Relaxed structures: Y3O4Br

In Y3O4Br, one Br atom in 4 was replaced by S, Cl or I. All runs used one cell of 32 atoms, in which the atoms and the lattice relaxed.

Y3O4Br (Cmcm), relaxed in HSE06:
{"group": "Cmcm", "cell": {"a": 4.061, "b": 11.695, "c": 11.592}, "sites": [["Br", "4a", 0, 0, 0], ["O", "4c", 0, 0.1905, 0.25], ["O", "4c", 0, 0.433, 0.25], ["O", "8f", 0, 0.2702, 0.5896], ["Y", "4c", 0, 0.3822, 0.75], ["Y", "8f", 0, 0.3134, 0.1032]]}

Y3O4Br (Cmcm), relaxed in PBEsol:
{"group": "Cmcm", "cell": {"a": 4.033, "b": 11.638, "c": 11.54}, "sites": [["Br", "4a", 0, 0, 0], ["O", "4c", 0, 0.192, 0.25], ["O", "4c", 0, 0.434, 0.25], ["O", "8f", 0, 0.2699, 0.5895], ["Y", "4c", 0, 0.3812, 0.75], ["Y", "8f", 0, 0.3148, 0.1028]]}

Y3O4Br (Cmcm), relaxed in r2SCAN:
{"group": "Cmcm", "cell": {"a": 4.064, "b": 11.724, "c": 11.614}, "sites": [["Br", "4a", 0, 0, 0], ["O", "4c", 0, 0.1911, 0.25], ["O", "4c", 0, 0.4334, 0.25], ["O", "8f", 0, 0.27, 0.5896], ["Y", "4c", 0, 0.3819, 0.75], ["Y", "8f", 0, 0.3141, 0.103]]}

Y3O4Br (Cmcm), relaxed in r2SCAN+rVV10:
{"group": "Cmcm", "cell": {"a": 4.048, "b": 11.693, "c": 11.581}, "sites": [["Br", "4a", 0, 0, 0], ["O", "4c", 0, 0.1914, 0.25], ["O", "4c", 0, 0.4337, 0.25], ["O", "8f", 0, 0.2699, 0.5895], ["Y", "4c", 0, 0.3817, 0.75], ["Y", "8f", 0, 0.3147, 0.1028]]}

S substituting for Br in Y3O4Br (Cmcm), 1 in 4, spin-polarized, relaxed in HSE06:
{"group": "P-1", "cell": {"a": 6.176, "b": 8.108, "c": 12.278, "alpha": 70.73, "beta": 83.13, "gamma": 70.87}, "sites": [["Br", "1c", 0, 0.5, 0], ["Br", "2i", 0.0004, 0.2501, 0.498], ["O", "2i", 0.1296, 0.3396, 0.7504], ["O", "2i", 0.1309, 0.8447, 0.7516], ["O", "2i", 0.3835, 0.7798, 0.2493], ["O", "2i", 0.3855, 0.2783, 0.2497], ["O", "2i", 0.4566, 0.0902, 0.0892], ["O", "2i", 0.461, 0.9291, 0.4109], ["O", "2i", 0.4611, 0.4296, 0.4105], ["O", "2i", 0.4633, 0.5904, 0.0895], ["S", "1a", 0, 0, 0], ["Y", "2i", 0.238, 0.0653, 0.2515], ["Y", "2i", 0.2405, 0.564, 0.2504], ["Y", "2i", 0.3643, 0.2069, 0.8985], ["Y", "2i", 0.3672, 0.7112, 0.8995], ["Y", "2i", 0.3717, 0.8553, 0.6041], ["Y", "2i", 0.3725, 0.3546, 0.6038]]}

S substituting for Br in Y3O4Br (Cmcm), 1 in 4, spin-polarized, relaxed in PBEsol:
{"group": "P-1", "cell": {"a": 6.144, "b": 8.043, "c": 12.215, "alpha": 70.8, "beta": 83.15, "gamma": 70.98}, "sites": [["Br", "1c", 0, 0.5, 0], ["Br", "2i", 0.0005, 0.2499, 0.4977], ["O", "2i", 0.1259, 0.3402, 0.7503], ["O", "2i", 0.1282, 0.8459, 0.7517], ["O", "2i", 0.3895, 0.7783, 0.2495], ["O", "2i", 0.3897, 0.2772, 0.2493], ["O", "2i", 0.4576, 0.0898, 0.089], ["O", "2i", 0.462, 0.9287, 0.4111], ["O", "2i", 0.4621, 0.4294, 0.4104], ["O", "2i", 0.4672, 0.5895, 0.0893], ["S", "1a", 0, 0, 0], ["Y", "2i", 0.2407, 0.064, 0.2513], ["Y", "2i", 0.2441, 0.5638, 0.2496], ["Y", "2i", 0.359, 0.2069, 0.8993], ["Y", "2i", 0.3627, 0.7126, 0.9006], ["Y", "2i", 0.3684, 0.3559, 0.6031], ["Y", "2i", 0.3689, 0.8562, 0.6038]]}

S substituting for Br in Y3O4Br (Cmcm), 1 in 4, spin-polarized, relaxed in r2SCAN:
{"group": "P-1", "cell": {"a": 6.192, "b": 8.11, "c": 12.297, "alpha": 70.75, "beta": 83.16, "gamma": 70.91}, "sites": [["Br", "1c", 0, 0.5, 0], ["Br", "2i", 0.0005, 0.2501, 0.4979], ["O", "2i", 0.1283, 0.3397, 0.7504], ["O", "2i", 0.1299, 0.8453, 0.7516], ["O", "2i", 0.3855, 0.7793, 0.2494], ["O", "2i", 0.387, 0.2781, 0.2495], ["O", "2i", 0.457, 0.09, 0.0892], ["O", "2i", 0.4613, 0.929, 0.411], ["O", "2i", 0.4616, 0.4295, 0.4104], ["O", "2i", 0.4649, 0.59, 0.0894], ["S", "1a", 0, 0, 0], ["Y", "2i", 0.2388, 0.0649, 0.2514], ["Y", "2i", 0.2415, 0.5642, 0.25], ["Y", "2i", 0.3622, 0.207, 0.8988], ["Y", "2i", 0.3653, 0.7118, 0.8999], ["Y", "2i", 0.3704, 0.8558, 0.6039], ["Y", "2i", 0.3706, 0.3553, 0.6034]]}

S substituting for Br in Y3O4Br (Cmcm), 1 in 4, spin-polarized, relaxed in r2SCAN+rVV10:
{"group": "P-1", "cell": {"a": 6.173, "b": 8.078, "c": 12.263, "alpha": 70.78, "beta": 83.2, "gamma": 70.95}, "sites": [["Br", "1c", 0, 0.5, 0], ["Br", "2i", 0.0005, 0.2501, 0.498], ["O", "2i", 0.1278, 0.3399, 0.7503], ["O", "2i", 0.1295, 0.8454, 0.7515], ["O", "2i", 0.3861, 0.7792, 0.2494], ["O", "2i", 0.3877, 0.2778, 0.2495], ["O", "2i", 0.457, 0.0901, 0.0891], ["O", "2i", 0.4617, 0.9289, 0.4111], ["O", "2i", 0.4618, 0.4295, 0.4105], ["O", "2i", 0.4653, 0.5899, 0.0894], ["S", "1a", 0, 0, 0], ["Y", "2i", 0.239, 0.0648, 0.2514], ["Y", "2i", 0.2419, 0.564, 0.25], ["Y", "2i", 0.3611, 0.2071, 0.899], ["Y", "2i", 0.3643, 0.712, 0.9001], ["Y", "2i", 0.3693, 0.8562, 0.6037], ["Y", "2i", 0.3695, 0.3557, 0.6032]]}

Cl substituting for Br in Y3O4Br (Cmcm), 1 in 4, relaxed in HSE06:
{"group": "P-1", "cell": {"a": 6.177, "b": 8.105, "c": 12.277, "alpha": 70.73, "beta": 84.2, "gamma": 70.86}, "sites": [["Br", "1c", 0, 0.5, 0], ["Br", "2i", 0.0001, 0.7495, 0.5005], ["Cl", "1a", 0, 0, 0], ["O", "2i", 0.1312, 0.0913, 0.2492], ["O", "2i", 0.1318, 0.5938, 0.2489], ["O", "2i", 0.3837, 0.5286, 0.7505], ["O", "2i", 0.3842, 0.029, 0.7503], ["O", "2i", 0.4602, 0.3402, 0.5894], ["O", "2i", 0.4605, 0.8401, 0.5896], ["O", "2i", 0.4612, 0.1789, 0.9109], ["O", "2i", 0.4616, 0.6796, 0.9107], ["Y", "2i", 0.2376, 0.3156, 0.7496], ["Y", "2i", 0.2385, 0.8156, 0.75], ["Y", "2i", 0.3682, 0.1056, 0.1022], ["Y", "2i", 0.3691, 0.608, 0.1018], ["Y", "2i", 0.3719, 0.9587, 0.3965], ["Y", "2i", 0.3722, 0.4589, 0.3962]]}

Cl substituting for Br in Y3O4Br (Cmcm), 1 in 4, relaxed in PBEsol:
{"group": "P-1", "cell": {"a": 6.146, "b": 8.049, "c": 12.218, "alpha": 70.77, "beta": 84.29, "gamma": 70.9}, "sites": [["Br", "1c", 0, 0.5, 0], ["Br", "2i", 0.0001, 0.7496, 0.5004], ["Cl", "1a", 0, 0, 0], ["O", "2i", 0.129, 0.0925, 0.2491], ["O", "2i", 0.1296, 0.594, 0.2488], ["O", "2i", 0.3871, 0.5277, 0.7505], ["O", "2i", 0.3875, 0.0282, 0.7503], ["O", "2i", 0.461, 0.3401, 0.5893], ["O", "2i", 0.4612, 0.84, 0.5895], ["O", "2i", 0.4622, 0.1787, 0.9109], ["O", "2i", 0.4628, 0.6793, 0.9107], ["Y", "2i", 0.2398, 0.3152, 0.7494], ["Y", "2i", 0.2407, 0.815, 0.7498], ["Y", "2i", 0.3651, 0.1067, 0.1017], ["Y", "2i", 0.3659, 0.6091, 0.1013], ["Y", "2i", 0.369, 0.9593, 0.3968], ["Y", "2i", 0.3693, 0.4595, 0.3966]]}

Cl substituting for Br in Y3O4Br (Cmcm), 1 in 4, relaxed in r2SCAN:
{"group": "P-1", "cell": {"a": 6.19, "b": 8.11, "c": 12.299, "alpha": 70.75, "beta": 84.25, "gamma": 70.89}, "sites": [["Br", "1c", 0, 0.5, 0], ["Br", "2i", 0.0001, 0.7495, 0.5005], ["Cl", "1a", 0, 0, 0], ["O", "2i", 0.1303, 0.0917, 0.2492], ["O", "2i", 0.1309, 0.594, 0.2488], ["O", "2i", 0.3851, 0.5282, 0.7505], ["O", "2i", 0.3855, 0.0287, 0.7503], ["O", "2i", 0.4607, 0.3401, 0.5894], ["O", "2i", 0.461, 0.84, 0.5896], ["O", "2i", 0.4618, 0.1787, 0.9109], ["O", "2i", 0.4622, 0.6795, 0.9107], ["Y", "2i", 0.2384, 0.3154, 0.7495], ["Y", "2i", 0.2393, 0.8154, 0.7499], ["Y", "2i", 0.3666, 0.1061, 0.1019], ["Y", "2i", 0.3674, 0.6086, 0.1015], ["Y", "2i", 0.3704, 0.9589, 0.3967], ["Y", "2i", 0.3708, 0.4592, 0.3964]]}

Cl substituting for Br in Y3O4Br (Cmcm), 1 in 4, relaxed in r2SCAN+rVV10:
{"group": "P-1", "cell": {"a": 6.174, "b": 8.078, "c": 12.263, "alpha": 70.77, "beta": 84.29, "gamma": 70.92}, "sites": [["Br", "1c", 0, 0.5, 0], ["Br", "2i", 0.0001, 0.7495, 0.5005], ["Cl", "1a", 0, 0, 0], ["O", "2i", 0.1296, 0.092, 0.2491], ["O", "2i", 0.1303, 0.5942, 0.2488], ["O", "2i", 0.3859, 0.528, 0.7505], ["O", "2i", 0.3863, 0.0285, 0.7503], ["O", "2i", 0.4609, 0.3401, 0.5893], ["O", "2i", 0.4612, 0.84, 0.5895], ["O", "2i", 0.4621, 0.1786, 0.911], ["O", "2i", 0.4627, 0.6793, 0.9107], ["Y", "2i", 0.2388, 0.3154, 0.7495], ["Y", "2i", 0.2397, 0.8153, 0.7499], ["Y", "2i", 0.3653, 0.1065, 0.1017], ["Y", "2i", 0.3662, 0.6091, 0.1012], ["Y", "2i", 0.3693, 0.9591, 0.3968], ["Y", "2i", 0.3696, 0.4594, 0.3966]]}

I substituting for Br in Y3O4Br (Cmcm), 1 in 4, relaxed in HSE06:
{"group": "P-1", "cell": {"a": 6.213, "b": 8.153, "c": 12.295, "alpha": 70.64, "beta": 83.14, "gamma": 70.86}, "sites": [["Br", "1c", 0, 0.5, 0], ["Br", "2i", 0.0001, 0.2492, 0.5009], ["I", "1a", 0, 0, 0], ["O", "2i", 0.1374, 0.5878, 0.2517], ["O", "2i", 0.1382, 0.0919, 0.2512], ["O", "2i", 0.3764, 0.0309, 0.7493], ["O", "2i", 0.3766, 0.5316, 0.7491], ["O", "2i", 0.4568, 0.6802, 0.91], ["O", "2i", 0.4571, 0.1816, 0.9096], ["O", "2i", 0.4583, 0.8406, 0.5895], ["O", "2i", 0.4587, 0.3405, 0.5898], ["Y", "2i", 0.2311, 0.8169, 0.7499], ["Y", "2i", 0.2324, 0.317, 0.7505], ["Y", "2i", 0.3746, 0.4573, 0.3976], ["Y", "2i", 0.3751, 0.9578, 0.3973], ["Y", "2i", 0.3797, 0.6006, 0.1054], ["Y", "2i", 0.3807, 0.1042, 0.1048]]}

I substituting for Br in Y3O4Br (Cmcm), 1 in 4, relaxed in PBEsol:
{"group": "P-1", "cell": {"a": 6.18, "b": 8.097, "c": 12.235, "alpha": 70.68, "beta": 83.09, "gamma": 70.89}, "sites": [["Br", "1c", 0, 0.5, 0], ["Br", "2i", 0.0002, 0.2492, 0.5007], ["I", "1a", 0, 0, 0], ["O", "2i", 0.1356, 0.5887, 0.2518], ["O", "2i", 0.1364, 0.0917, 0.2513], ["O", "2i", 0.3791, 0.0303, 0.7493], ["O", "2i", 0.3792, 0.5309, 0.7491], ["O", "2i", 0.457, 0.6801, 0.91], ["O", "2i", 0.4576, 0.1814, 0.9097], ["O", "2i", 0.4591, 0.8404, 0.5896], ["O", "2i", 0.4594, 0.3403, 0.5898], ["Y", "2i", 0.2329, 0.8164, 0.7501], ["Y", "2i", 0.2341, 0.3164, 0.7506], ["Y", "2i", 0.372, 0.4578, 0.3981], ["Y", "2i", 0.3723, 0.9581, 0.3978], ["Y", "2i", 0.3773, 0.6014, 0.1051], ["Y", "2i", 0.3783, 0.1049, 0.1045]]}

I substituting for Br in Y3O4Br (Cmcm), 1 in 4, relaxed in r2SCAN:
{"group": "P-1", "cell": {"a": 6.228, "b": 8.16, "c": 12.316, "alpha": 70.65, "beta": 83.12, "gamma": 70.89}, "sites": [["Br", "1c", 0, 0.5, 0], ["Br", "2i", 0.0002, 0.2491, 0.501], ["I", "1a", 0, 0, 0], ["O", "2i", 0.1368, 0.5879, 0.2518], ["O", "2i", 0.1376, 0.092, 0.2513], ["O", "2i", 0.3774, 0.0307, 0.7492], ["O", "2i", 0.3775, 0.5314, 0.7491], ["O", "2i", 0.4571, 0.6801, 0.91], ["O", "2i", 0.4573, 0.1815, 0.9096], ["O", "2i", 0.4588, 0.8404, 0.5895], ["O", "2i", 0.4592, 0.3404, 0.5898], ["Y", "2i", 0.2317, 0.8167, 0.7499], ["Y", "2i", 0.2329, 0.3169, 0.7505], ["Y", "2i", 0.3733, 0.4575, 0.3979], ["Y", "2i", 0.3737, 0.958, 0.3976], ["Y", "2i", 0.3786, 0.6008, 0.1053], ["Y", "2i", 0.3796, 0.1046, 0.1047]]}

I substituting for Br in Y3O4Br (Cmcm), 1 in 4, relaxed in r2SCAN+rVV10:
{"group": "P-1", "cell": {"a": 6.211, "b": 8.129, "c": 12.279, "alpha": 70.67, "beta": 83.1, "gamma": 70.91}, "sites": [["Br", "1c", 0, 0.5, 0], ["Br", "2i", 0.0002, 0.2491, 0.501], ["I", "1a", 0, 0, 0], ["O", "2i", 0.1362, 0.5879, 0.2519], ["O", "2i", 0.1371, 0.0922, 0.2513], ["O", "2i", 0.3779, 0.0306, 0.7492], ["O", "2i", 0.3781, 0.5313, 0.7491], ["O", "2i", 0.4571, 0.6801, 0.9101], ["O", "2i", 0.4576, 0.1814, 0.9097], ["O", "2i", 0.459, 0.8404, 0.5895], ["O", "2i", 0.4595, 0.3403, 0.5898], ["Y", "2i", 0.2318, 0.8167, 0.75], ["Y", "2i", 0.2331, 0.3168, 0.7506], ["Y", "2i", 0.3722, 0.4576, 0.3982], ["Y", "2i", 0.3726, 0.9581, 0.3978], ["Y", "2i", 0.3777, 0.6011, 0.1051], ["Y", "2i", 0.3788, 0.105, 0.1045]]}
